Relaxed structures: SrNbO3

A uniaxial stress strained SrNbO3 along [110]. Positive strain is tensile. Indices refer to the conventional cell of the ordered crystal (Pm-3m). The atoms and the rest of the lattice relaxed, so that the only stress is the imposed one.

SrNbO3 (Pm-3m), -0.5% uniaxial strain along [110], relaxed in PBE:
{"group": "Cmmm", "cell": {"a": 5.716, "b": 5.76, "c": 4.065}, "sites": [["Nb", "2a", 0, 0, 0], ["O", "2d", 0, 0, 0.5], ["O", "4e", 0.25, 0.25, 0], ["Sr", "2c", 0, 0.5, 0.5]]}

SrNbO3 (Pm-3m), -1% uniaxial strain along [110], relaxed in PBE:
{"group": "Cmmm", "cell": {"a": 5.687, "b": 5.774, "c": 4.068}, "sites": [["Nb", "2a", 0, 0, 0], ["O", "2d", 0, 0, 0.5], ["O", "4e", 0.25, 0.25, 0], ["Sr", "2c", 0, 0.5, 0.5]]}

SrNbO3 (Pm-3m), -1.5% uniaxial strain along [110], relaxed in PBE:
{"group": "Cmmm", "cell": {"a": 5.659, "b": 5.79, "c": 4.071}, "sites": [["Nb", "2a", 0, 0, 0], ["O", "2d", 0, 0, 0.5], ["O", "4e", 0.25, 0.25, 0], ["Sr", "2c", 0, 0.5, 0.5]]}

SrNbO3 (Pm-3m), -1.5% uniaxial strain along [110], other dimensions held, relaxed in PBE:
{"group": "Cmmm", "cell": {"a": 5.659, "b": 5.745, "c": 4.062}, "sites": [["Nb", "2a", 0, 0, 0], ["O", "2d", 0, 0, 0.5], ["O", "4e", 0.25, 0.25, 0], ["Sr", "2c", 0, 0.5, 0.5]]}
